Relaxed structures: LaH2

In LaH2, every La atom was replaced by Sc, Ti or Lu. Each began in the structure of LaH2, and the atoms and the lattice relaxed within its symmetry.

LaH2 (Fm-3m), relaxed in PBEsol (VASP):
{"group": "Fm-3m", "cell": {"a": 5.592}, "sites": [["H", "8c", 0.25, 0.25, 0.25], ["La", "4a", 0, 0, 0]]}

LaH2 (Fm-3m), relaxed in PBE (Quantum ESPRESSO):
{"group": "Fm-3m", "cell": {"a": 5.657}, "sites": [["H", "8c", 0.25, 0.25, 0.25], ["La", "4a", 0, 0, 0]]}

ScH2 (Fm-3m), relaxed in PBEsol (VASP):
{"group": "Fm-3m", "cell": {"a": 4.728}, "sites": [["H", "8c", 0.25, 0.25, 0.25], ["Sc", "4a", 0, 0, 0]]}

TiH2 (Fm-3m), relaxed in PBEsol (VASP):
{"group": "Fm-3m", "cell": {"a": 4.376}, "sites": [["H", "8c", 0.25, 0.25, 0.25], ["Ti", "4a", 0, 0, 0]]}

LuH2 (Fm-3m), relaxed in PBEsol (VASP):
{"group": "Fm-3m", "cell": {"a": 4.964}, "sites": [["H", "8c", 0.25, 0.25, 0.25], ["Lu", "4a", 0, 0, 0]]}

LuH2 (Fm-3m), held on the lattice of LaH2, relaxed in PBEsol (VASP):
{"group": "Fm-3m", "cell": {"a": 5.592}, "sites": [["H", "8c", 0.25, 0.25, 0.25], ["Lu", "4a", 0, 0, 0]]}

LuH2 (Fm-3m), held on the lattice of LaH2, relaxed in r2SCAN (VASP):
{"group": "Fm-3m", "cell": {"a": 5.659}, "sites": [["H", "8c", 0.25, 0.25, 0.25], ["Lu", "4a", 0, 0, 0]]}
